Relaxed structures: La4Ir3Ge

Hydrostatic pressure was applied to La4Ir3Ge. The atoms and the lattice relaxed at each pressure.

La4Ir3Ge (Pmm2), relaxed in PBEsol (GPAW):
{"group": "Pmm2", "cell": {"a": 4.138, "b": 4.302, "c": 10.731}, "sites": [["Ge", "1d", 0.5, 0.5, 0.0777], ["Ir", "1a", 0, 0, 0.7317], ["Ir", "1b", 0, 0.5, 0.5578], ["Ir", "1c", 0.5, 0, 0.2114], ["La", "1a", 0, 0, 0.9986], ["La", "1b", 0, 0.5, 0.2909], ["La", "1c", 0.5, 0, 0.5021], ["La", "1d", 0.5, 0.5, 0.7744]]}

La4Ir3Ge (Pmm2), at 1.5 GPa, relaxed in r2SCAN (VASP):
{"group": "Pmm2", "cell": {"a": 4.174, "b": 4.336, "c": 10.759}, "sites": [["Ge", "1d", 0.5, 0.5, 0.0785], ["Ir", "1a", 0, 0, 0.7343], ["Ir", "1b", 0, 0.5, 0.5563], ["Ir", "1c", 0.5, 0, 0.2106], ["La", "1a", 0, 0, 0.9987], ["La", "1b", 0, 0.5, 0.2909], ["La", "1c", 0.5, 0, 0.5009], ["La", "1d", 0.5, 0.5, 0.7744]]}

La4Ir3Ge (Pmm2), at 1.5 GPa, relaxed in PBEsol (GPAW):
{"group": "Pmm2", "cell": {"a": 4.113, "b": 4.279, "c": 10.68}, "sites": [["Ge", "1d", 0.5, 0.5, 0.077], ["Ir", "1a", 0, 0, 0.7322], ["Ir", "1b", 0, 0.5, 0.5573], ["Ir", "1c", 0.5, 0, 0.2122], ["La", "1a", 0, 0, 0.9983], ["La", "1b", 0, 0.5, 0.2909], ["La", "1c", 0.5, 0, 0.5017], ["La", "1d", 0.5, 0.5, 0.7751]]}

La4Ir3Ge (Pmm2), at 3 GPa, relaxed in r2SCAN (VASP):
{"group": "Pmm2", "cell": {"a": 4.149, "b": 4.315, "c": 10.71}, "sites": [["Ge", "1d", 0.5, 0.5, 0.0777], ["Ir", "1a", 0, 0, 0.7347], ["Ir", "1b", 0, 0.5, 0.556], ["Ir", "1c", 0.5, 0, 0.2113], ["La", "1a", 0, 0, 0.9985], ["La", "1b", 0, 0.5, 0.2909], ["La", "1c", 0.5, 0, 0.5007], ["La", "1d", 0.5, 0.5, 0.7749]]}

La4Ir3Ge (Pmm2), at 3 GPa, relaxed in PBEsol (GPAW):
{"group": "Pmm2", "cell": {"a": 4.089, "b": 4.259, "c": 10.633}, "sites": [["Ge", "1d", 0.5, 0.5, 0.0763], ["Ir", "1a", 0, 0, 0.7326], ["Ir", "1b", 0, 0.5, 0.5569], ["Ir", "1c", 0.5, 0, 0.213], ["La", "1a", 0, 0, 0.998], ["La", "1b", 0, 0.5, 0.2909], ["La", "1c", 0.5, 0, 0.5014], ["La", "1d", 0.5, 0.5, 0.7756]]}

La4Ir3Ge (Pmm2), at 4.5 GPa, relaxed in r2SCAN (VASP):
{"group": "Pmm2", "cell": {"a": 4.125, "b": 4.294, "c": 10.666}, "sites": [["Ge", "1d", 0.5, 0.5, 0.0771], ["Ir", "1a", 0, 0, 0.7349], ["Ir", "1b", 0, 0.5, 0.5557], ["Ir", "1c", 0.5, 0, 0.212], ["La", "1a", 0, 0, 0.9983], ["La", "1b", 0, 0.5, 0.2909], ["La", "1c", 0.5, 0, 0.5005], ["La", "1d", 0.5, 0.5, 0.7753]]}

La4Ir3Ge (Pmm2), at 4.5 GPa, relaxed in PBEsol (GPAW):
{"group": "Pmm2", "cell": {"a": 4.067, "b": 4.24, "c": 10.587}, "sites": [["Ge", "1d", 0.5, 0.5, 0.0757], ["Ir", "1a", 0, 0, 0.7329], ["Ir", "1b", 0, 0.5, 0.5564], ["Ir", "1c", 0.5, 0, 0.2136], ["La", "1a", 0, 0, 0.9978], ["La", "1b", 0, 0.5, 0.2909], ["La", "1c", 0.5, 0, 0.5012], ["La", "1d", 0.5, 0.5, 0.7761]]}

La4Ir3Ge (Pmm2), at 6 GPa, relaxed in r2SCAN (VASP):
{"group": "Pmm2", "cell": {"a": 4.103, "b": 4.276, "c": 10.623}, "sites": [["Ge", "1d", 0.5, 0.5, 0.0765], ["Ir", "1a", 0, 0, 0.7351], ["Ir", "1b", 0, 0.5, 0.5553], ["Ir", "1c", 0.5, 0, 0.2126], ["La", "1a", 0, 0, 0.9981], ["La", "1b", 0, 0.5, 0.2909], ["La", "1c", 0.5, 0, 0.5003], ["La", "1d", 0.5, 0.5, 0.7758]]}

La4Ir3Ge (Pmm2), at 6 GPa, relaxed in PBEsol (GPAW):
{"group": "Pmm2", "cell": {"a": 4.045, "b": 4.223, "c": 10.548}, "sites": [["Ge", "1d", 0.5, 0.5, 0.0753], ["Ir", "1a", 0, 0, 0.7332], ["Ir", "1b", 0, 0.5, 0.5561], ["Ir", "1c", 0.5, 0, 0.2142], ["La", "1a", 0, 0, 0.9975], ["La", "1b", 0, 0.5, 0.2909], ["La", "1c", 0.5, 0, 0.5009], ["La", "1d", 0.5, 0.5, 0.7765]]}
